Relaxed structures: MgCu2SnS4

A uniaxial stress strained MgCu2SnS4 along [001]. Positive strain is tensile. The atoms and the rest of the lattice relaxed, so that the only stress is the imposed one.

MgCu2SnS4 (I-4), relaxed in PBEsol (GPAW):
{"group": "I-4", "cell": {"a": 5.43, "c": 11.018}, "sites": [["Cu", "2a", 0, 0, 0], ["Cu", "2c", 0, 0.5, 0.25], ["Mg", "2d", 0, 0.5, 0.75], ["S", "8g", 0.2255, 0.7492, 0.1254], ["Sn", "2b", 0, 0, 0.5]]}

MgCu2SnS4 (I-4), -0.75% uniaxial strain along [001], relaxed in PBEsol (GPAW):
{"group": "I-4", "cell": {"a": 5.447, "c": 10.936}, "sites": [["Cu", "2a", 0, 0, 0], ["Cu", "2c", 0, 0.5, 0.25], ["Mg", "2d", 0, 0.5, 0.75], ["S", "8g", 0.2257, 0.7492, 0.1255], ["Sn", "2b", 0, 0, 0.5]]}

MgCu2SnS4 (I-4), +0.75% uniaxial strain along [001], relaxed in PBEsol (GPAW):
{"group": "I-4", "cell": {"a": 5.413, "c": 11.101}, "sites": [["Cu", "2a", 0, 0, 0], ["Cu", "2c", 0, 0.5, 0.25], ["Mg", "2d", 0, 0.5, 0.75], ["S", "8g", 0.2254, 0.7493, 0.1253], ["Sn", "2b", 0, 0, 0.5]]}

MgCu2SnS4 (I-4), +1.5% uniaxial strain along [001], relaxed in PBEsol (GPAW):
{"group": "I-4", "cell": {"a": 5.397, "c": 11.184}, "sites": [["Cu", "2a", 0, 0, 0], ["Cu", "2c", 0, 0.5, 0.25], ["Mg", "2d", 0, 0.5, 0.75], ["S", "8g", 0.2253, 0.7493, 0.1252], ["Sn", "2b", 0, 0, 0.5]]}

MgCu2SnS4 (I-4), +1.5% uniaxial strain along [001], other dimensions held, relaxed in PBEsol (GPAW):
{"group": "I-4", "cell": {"a": 5.43, "c": 11.184}, "sites": [["Cu", "2a", 0, 0, 0], ["Cu", "2c", 0, 0.5, 0.25], ["Mg", "2d", 0, 0.5, 0.75], ["S", "8g", 0.2256, 0.7489, 0.1251], ["Sn", "2b", 0, 0, 0.5]]}
